Relaxed structures: Cd2Mg2SeTe3

Shear strain was applied to Cd2Mg2SeTe3 between [1-100] and [11-20]. The strain is the decrease of the right angle between them, in hundredths of a radian. Indices refer to the conventional cell of the ordered crystal (P3m1). Only the atoms relaxed in the strained cells.

Cd2Mg2SeTe3 (P3m1), relaxed in LDA (CP2K):
{"group": "P3m1", "cell": {"a": 4.475, "c": 14.576}, "sites": [["Cd", "1b", "1/3", "2/3", 0.5137], ["Cd", "1b", "1/3", "2/3", 0.9959], ["Mg", "1c", "2/3", "1/3", 0.2527], ["Mg", "1c", "2/3", "1/3", 0.7349], ["Se", "1b", "1/3", "2/3", 0.6935], ["Te", "1b", "1/3", "2/3", 0.188], ["Te", "1c", "2/3", "1/3", 0.4442], ["Te", "1c", "2/3", "1/3", 0.927]]}

Cd2Mg2SeTe3 (P3m1), +1.5% shear strain between [1-100] and [11-20], relaxed in r2SCAN (our DFT code):
8
Lattice="3.9315 2.2894 0 -3.8976 2.2307 0 0 0 14.7674" pbc="T T T"
Te -1.287 2.231 2.79
Mg 1.322 2.267 3.726
Te 1.322 2.288 6.537
Cd -1.288 2.25 7.586
Se -1.288 2.234 10.246
Mg 1.322 2.265 10.864
Te 1.321 2.291 13.676
Cd -1.288 2.254 14.719

Cd2Mg2SeTe3 (P3m1), +1.5% shear strain between [1-100] and [11-20], relaxed in PBEsol (our DFT code):
8
Lattice="3.9086 2.2761 0 -3.8749 2.2177 0 0 0 14.6249" pbc="T T T"
Te -1.28 2.217 2.751
Mg 1.314 2.253 3.692
Te 1.314 2.275 6.493
Cd -1.281 2.238 7.516
Se -1.28 2.219 10.152
Mg 1.314 2.251 10.747
Te 1.314 2.279 13.551
Cd -1.281 2.242 14.567

Cd2Mg2SeTe3 (P3m1), +3% shear strain between [1-100] and [11-20], relaxed in r2SCAN (our DFT code):
8
Lattice="3.9484 2.3188 0 -3.8806 2.2013 0 0 0 14.7674" pbc="T T T"
Te -1.269 2.202 2.79
Mg 1.34 2.274 3.726
Te 1.338 2.315 6.537
Cd -1.272 2.241 7.586
Se -1.27 2.208 10.246
Mg 1.339 2.27 10.865
Te 1.337 2.322 13.676
Cd -1.272 2.248 14.719

Cd2Mg2SeTe3 (P3m1), +3% shear strain between [1-100] and [11-20], relaxed in PBEsol (our DFT code):
8
Lattice="3.9255 2.3053 0 -3.8581 2.1886 0 0 0 14.6249" pbc="T T T"
Te -1.262 2.187 2.751
Mg 1.332 2.259 3.692
Te 1.33 2.304 6.493
Cd -1.265 2.23 7.516
Se -1.262 2.191 10.152
Mg 1.332 2.255 10.747
Te 1.329 2.311 13.551
Cd -1.265 2.238 14.567

Cd2Mg2SeTe3 (P3m1), +4.5% shear strain between [1-100] and [11-20], relaxed in r2SCAN (our DFT code):
8
Lattice="3.9654 2.3481 0 -3.8637 2.172 0 0 0 14.7674" pbc="T T T"
Te -1.25 2.174 2.79
Mg 1.358 2.282 3.726
Te 1.354 2.342 6.536
Cd -1.255 2.23 7.586
Se -1.251 2.182 10.246
Mg 1.357 2.274 10.865
Te 1.352 2.353 13.676
Cd -1.257 2.242 14.719

Cd2Mg2SeTe3 (P3m1), +4.5% shear strain between [1-100] and [11-20], relaxed in PBEsol (our DFT code):
8
Lattice="3.9424 2.3345 0 -3.8412 2.1594 0 0 0 14.6249" pbc="T T T"
Te -1.242 2.156 2.751
Mg 1.351 2.265 3.692
Te 1.345 2.333 6.492
Cd -1.249 2.222 7.516
Se -1.243 2.164 10.151
Mg 1.35 2.259 10.748
Te 1.343 2.344 13.551
Cd -1.25 2.233 14.567

Cd2Mg2SeTe3 (P3m1), +4.5% shear strain between [1-100] and [11-20], relaxed in LDA (CP2K):
8
Lattice="3.926 2.3248 0 -3.8253 2.1504 0 0 0 14.5773" pbc="T T T"
Te -1.223 2.165 2.74
Mg 1.362 2.273 3.685
Te 1.335 2.321 6.478
Cd -1.249 2.21 7.49
Se -1.245 2.139 10.11
Mg 1.337 2.231 10.71
Te 1.334 2.335 13.511
Cd -1.249 2.226 14.518
